Computed properties of La8AsP3Se4 (C2)

La8AsP3Se4 was derived from La2AsSe (Pmmn) by rearranging the As and Se atoms into a pattern of space group C2/c, then replacing 75% of the As by P in an ordered pattern.

The geometry is from r2SCAN (500 eV cutoff) under symmetry constraints. Single-point runs followed with the hybrid HSE06. Values from PBEsol follow a separate relaxation.

Computing times, on virtual CPUs of a shared AMD EPYC server
Method | k-points | One run
r2SCAN | 5×5×5 | 4.2 min on 2 CPUs
PBEsol | 5×5×5 | 4.1 min on 1 CPU
HSE06 | 5×5×5 | 2.2 min on 12 CPUs
One run is the wall time to compute the 16-atom cell from scratch, at fixed geometry with those k-points, plus any analysis of its bands, orbitals and charges, which differs between methods.

The formation energy's elemental references include orthorhombic P. HSE06 tends to make a metal's bands too wide and its moments too large, so a GGA is often nearer to measurement. The density of states is a broadened average over interpolated bands, and can be 20% or more from the value at the Fermi level itself. The k-mesh alone can make changes of about 3% in the density of states, so its trend here is hardly resolved.

Formation energy (eV/atom): r2SCAN gives −2.116, PBEsol gives −1.857
Volume per atom (Å³): r2SCAN gives 28.42, PBEsol gives 27.22
Density of states within 0.4 eV of E_F (states/eV per atom): r2SCAN gives 0.40, HSE06 gives 0.32, PBEsol gives 0.41

It has no band gap in r2SCAN, and the states at the Fermi level are mainly La d. It has none in HSE06 either.

At 0 K, the machine-learned potential PET-OMAD-S finds no imaginary vibration in a supercell of 64 atoms.

data_La8AsP3Se4
_symmetry_space_group_name_H-M 'C2'
_symmetry_Int_Tables_number 5
_cell_length_a 8.64
_cell_length_b 17.229
_cell_length_c 7.455
_cell_angle_alpha 90
_cell_angle_beta 124.98
_cell_angle_gamma 90
loop_
_atom_site_label
_atom_site_fract_x
_atom_site_fract_y
_atom_site_fract_z
As1 0 0.6881 0.5
Se1 0 0.1846 0.5
P1 0 0.3099 0
Se2 0 0.813 0
P2 0 0.4355 0.5
Se3 0 0.937 0.5
P3 0 0.5627 0
Se4 0 0.0598 0
La1 0.2534 0.1864 0.0067
La2 0.24 0.3129 0.4862
La3 0.2689 0.9363 0.013
La4 0.2665 0.0597 0.5137